Relaxed structures: YSc2InN4

One point defect at a time was put into strained YSc2InN4: Sc vacancy (site 1 of 2); Y-on-Sc antisite (site 2 of 2). The perfect cell has 32 atoms. Its lattice was held, and the atoms relaxed.

YSc2InN4 (I-4m2), under +2.25% of biaxial strain in the (001) plane, relaxed in PBEsol (VASP):
{"group": "I-4m2", "cell": {"a": 4.732, "c": 9.112}, "sites": [["In", "2c", 0, 0.5, 0.25], ["N", "4e", 0, 0, 0.2587], ["N", "4f", 0, 0.5, 0.5102], ["Sc", "2b", 0, 0, 0.5], ["Sc", "2d", 0, 0.5, 0.75], ["Y", "2a", 0, 0, 0]]}

A neutral Sc vacancy (site 1 of 2) in YSc2InN4 (I-4m2), under +2.25% of biaxial strain in the (001) plane, 32-atom cell, spin-polarized, relaxed in PBEsol (VASP):
{"group": "I-42m", "cell": {"a": 6.693, "c": 18.224}, "sites": [["In", "4c", 0, 0.5, 0], ["In", "4e", 0, 0, 0.2475], ["N", "4e", 0, 0, 0.1238], ["N", "4e", 0, 0, 0.3694], ["N", "8h", 0, 0.5, 0.1295], ["N", "8i", 0.2292, 0.2292, 0.9936], ["N", "8i", 0.2491, 0.2491, 0.7534], ["Sc", "2a", 0, 0, 0], ["Sc", "4d", 0, 0.5, 0.25], ["Sc", "8i", 0.2479, 0.2479, 0.3758], ["Y", "8i", 0.2431, 0.2431, 0.6207]]}

A neutral Y-on-Sc antisite (site 2 of 2) in YSc2InN4 (I-4m2), under +2.25% of biaxial strain in the (001) plane, 32-atom cell, relaxed in PBEsol (VASP):
{"group": "I-42m", "cell": {"a": 6.693, "c": 18.224}, "sites": [["In", "8i", 0.2496, 0.2496, 0.3741], ["N", "4e", 0, 0, 0.1251], ["N", "4e", 0, 0, 0.379], ["N", "8h", 0, 0.5, 0.1295], ["N", "8i", 0.2446, 0.2446, 0.5058], ["N", "8i", 0.2498, 0.2498, 0.7452], ["Sc", "2b", 0, 0, 0.5], ["Sc", "4d", 0, 0.5, 0.25], ["Sc", "8i", 0.2472, 0.2472, 0.626], ["Y", "2a", 0, 0, 0], ["Y", "4c", 0, 0.5, 0], ["Y", "4e", 0, 0, 0.2503]]}
